Relaxed structures: TiN

Superlattices of TiN and InN were built with (001) interfaces. Each has n planes of Ti and then n of In, and n was varied. Each stands free: its atoms and lattice relaxed, so the two kinds of layer share one in-plane lattice. The two pure crystals are given unstrained, in the same structure.

TiInN2 (P4/mmm), 1 + 1 superlattice, relaxed in r2SCAN (our DFT code):
{"group": "P4/mmm", "cell": {"a": 3.131, "c": 4.58}, "sites": [["In", "1a", 0, 0, 0], ["N", "1b", 0, 0, 0.5], ["N", "1c", 0.5, 0.5, 0], ["Ti", "1d", 0.5, 0.5, 0.5]]}

TiInN2 (P4/mmm), 1 + 1 superlattice, relaxed in PBEsol (our DFT code):
{"group": "P4/mmm", "cell": {"a": 3.115, "c": 4.571}, "sites": [["In", "1a", 0, 0, 0], ["N", "1b", 0, 0, 0.5], ["N", "1c", 0.5, 0.5, 0], ["Ti", "1d", 0.5, 0.5, 0.5]]}

TiInN2 (P4/mmm), 1 + 1 superlattice, relaxed in PBE (CP2K):
{"group": "P4/mmm", "cell": {"a": 3.159, "c": 4.651}, "sites": [["In", "1a", 0, 0, 0], ["N", "1b", 0, 0, 0.5], ["N", "1c", 0.5, 0.5, 0], ["Ti", "1d", 0.5, 0.5, 0.5]]}

TiInN2 (P4/nmm), 2 + 2 superlattice, unstable to distortion according to a learned potential, relaxed in PBEsol (our DFT code):
{"group": "P4/nmm", "origin": 2, "cell": {"a": 3.1, "c": 9.197}, "sites": [["In", "2c", 0.25, 0.25, 0.1321], ["N", "2c", 0.25, 0.25, 0.387], ["N", "2c", 0.25, 0.25, 0.8623], ["Ti", "2c", 0.25, 0.25, 0.6075]]}

TiInN2 (P4/nmm), 2 + 2 superlattice, unstable to distortion according to a learned potential, relaxed in PBE (CP2K):
{"group": "P4/nmm", "origin": 2, "cell": {"a": 3.144, "c": 9.361}, "sites": [["In", "2c", 0.25, 0.25, 0.133], ["N", "2c", 0.25, 0.25, 0.3888], ["N", "2c", 0.25, 0.25, 0.8606], ["Ti", "2c", 0.25, 0.25, 0.6063]]}
